Crystal record: BaPCl (Cc)

The starting structure is that of BaSe2 (C2/c), with Se replaced by equal parts of P and Cl in one ordered arrangement.

How was it computed?
VASP relaxed the cell in PBEsol, with PBE PAW potentials (P, Cl, Ba_sv_GW), a 520 eV cutoff, Gaussian smearing of 0.02 eV. That geometry also served for the hybrid HSE06@PBE (GPAW) and LAK (VASP).

Computing times, on virtual CPUs of a shared server
Method | k-points | One run
PBEsol (VASP) | 6×6×3 | not given
LAK (VASP) | 6×6×3 | not given
HSE06@PBE (GPAW) | 4×4×2 | 2 min on 2 CPUs
One run is the wall time to compute the 6-atom cell from scratch, at fixed geometry with those k-points, plus any analysis of its bands, orbitals and charges, which differs between methods.

The formation energy's elemental references include orthorhombic P.

Where are the atoms?
{"space_group": "Cc (No. 9)", "abc_angstrom": [9.18, 4.739, 9.191], "angles": [90, 117.78, 90], "sites": [["P", "4a", 0.1523, 0.3607, 0.0208], ["Cl", "4a", 0.3451, 0.1378, 0.9765], ["Ba", "4a", 0.0026, 0.1344, 0.2527]]}

Ba has 4 Cl at 3.12 to 3.29 and 4 P at 3.19 to 3.24 Å.

What does the calculation predict?
Property | Method and value
Band gap (eV) | PBEsol gives 0.62, HSE06@PBE gives 1.57, LAK gives 1.17
Formation energy (eV/atom) | PBEsol gives −1.054
Volume per atom (Å³) | PBEsol gives 29.48
Bulk modulus (GPa) | PBEsol gives 34
Harmonic-mean hole mass (m_e) | PBEsol gives 1.10, LAK gives 1.24
Shear modulus (GPa) | PBEsol gives 12
Debye temperature from elasticity (K) | PBEsol gives 190
Highest TO phonon at Γ (cm⁻¹) | PBEsol gives 293

In PBEsol the gap is indirect; the valence edge is mainly P p; the conduction edge is mainly P p. The machine-learned potential SevenNet-0 has no result, as it relaxes the parent to another structure.

What is known of its stability?
At 0 K, PBEsol finds no imaginary vibration at the zone centre.